Relaxed structures: Cd4ZnS5

The outermost plane of S on both faces of a (010) film of Cd4ZnS5 was replaced by O, Se or Te. The film has 10 atoms in its cell. They relaxed, at the in-plane lattice that an earlier step gave it.

A (010) film of Cd4ZnS5, about 10 Å thick ({110} on the underlying cubic axes), relaxed in PBEsol (VASP):
10
Lattice="5.7443 0 0 0 4.0403 0 0 0 21.1045" pbc="T T F"
S 1.355 0 6.32
Cd 2.566 2.02 6.972
Cd 0.14 0 8.519
S 4.361 2.02 8.676
S 1.71 0 10.552
Zn 2.986 2.02 10.552
S 4.361 2.02 12.428
Cd 0.14 0 12.585
Cd 2.566 2.02 14.133
S 1.355 0 14.785

A (010) film of Cd4ZnS5, about 10 Å thick ({110} on the underlying cubic axes), relaxed in r2SCAN (GPAW):
10
Lattice="5.7443 0 0 0 4.0403 0 0 0 21.1045" pbc="T T F"
S 1.347 0 6.279
Cd 2.583 2.02 6.91
Cd 0.144 0 8.498
S 4.349 2.02 8.662
S 1.707 0 10.552
Zn 2.988 2.02 10.552
S 4.349 2.02 12.443
Cd 0.144 0 12.607
Cd 2.583 2.02 14.194
S 1.347 0 14.826

A (010) film of Cd4ZnS5, about 10 Å thick ({110} on the underlying cubic axes), with O for the outermost S, relaxed in PBEsol (VASP):
10
Lattice="5.7443 0 0 0 4.0403 0 0 0 21.4658" pbc="T T F"
O 1.575 0 7.127
Cd 2.274 2.02 7.309
Cd 0.121 0 8.768
S 4.367 2.02 8.781
S 1.786 0 10.733
Zn 3.081 2.02 10.733
Cd 0.121 0 12.698
S 4.367 2.02 12.685
Cd 2.274 2.02 14.157
O 1.575 0 14.339

A (010) film of Cd4ZnS5, about 10 Å thick ({110} on the underlying cubic axes), with O for the outermost S, relaxed in r2SCAN (GPAW):
10
Lattice="5.7443 0 0 0 4.0403 0 0 0 21.4658" pbc="T T F"
O 1.589 0 7.129
Cd 2.255 2.02 7.264
Cd 0.125 0 8.758
S 4.36 2.02 8.763
S 1.792 0 10.733
Zn 3.091 2.02 10.733
Cd 0.125 0 12.708
S 4.36 2.02 12.703
Cd 2.255 2.02 14.201
O 1.589 0 14.337

A (010) film of Cd4ZnS5, about 10 Å thick ({110} on the underlying cubic axes), with Se for the outermost S, relaxed in PBEsol (VASP):
10
Lattice="5.7443 0 0 0 4.0403 0 0 0 21.4658" pbc="T T F"
Se 1.293 0 6.329
Cd 2.632 2.02 7.125
Cd 0.148 0 8.687
S 4.363 2.02 8.873
S 1.699 0 10.733
Zn 2.97 2.02 10.733
S 4.363 2.02 12.592
Cd 0.148 0 12.778
Cd 2.632 2.02 14.341
Se 1.293 0 15.137

A (010) film of Cd4ZnS5, about 10 Å thick ({110} on the underlying cubic axes), with Se for the outermost S, relaxed in r2SCAN (GPAW):
10
Lattice="5.7443 0 0 0 4.0403 0 0 0 21.4658" pbc="T T F"
Se 1.285 0 6.289
Cd 2.646 2.02 7.065
Cd 0.153 0 8.666
S 4.351 2.02 8.857
S 1.697 0 10.733
Zn 2.974 2.02 10.733
S 4.351 2.02 12.609
Cd 0.153 0 12.8
Cd 2.646 2.02 14.401
Se 1.285 0 15.176

A (010) film of Cd4ZnS5, about 10 Å thick ({110} on the underlying cubic axes), with Te for the outermost S, relaxed in PBEsol (VASP):
10
Lattice="5.7443 0 0 0 4.0403 0 0 0 21.4658" pbc="T T F"
Te 1.215 0 6.092
Cd 2.731 2.02 7.076
Cd 0.153 0 8.669
S 4.362 2.02 8.898
S 1.677 0 10.733
Zn 2.94 2.02 10.733
S 4.362 2.02 12.568
Cd 0.153 0 12.797
Cd 2.731 2.02 14.39
Te 1.215 0 15.374

A (010) film of Cd4ZnS5, about 10 Å thick ({110} on the underlying cubic axes), with Te for the outermost S, relaxed in r2SCAN (GPAW):
10
Lattice="5.7443 0 0 0 4.0403 0 0 0 21.4658" pbc="T T F"
Te 1.208 0 6.048
Cd 2.745 2.02 7.018
Cd 0.159 0 8.645
S 4.349 2.02 8.88
S 1.674 0 10.733
Zn 2.944 2.02 10.733
S 4.349 2.02 12.585
Cd 0.159 0 12.821
Cd 2.745 2.02 14.448
Te 1.208 0 15.418
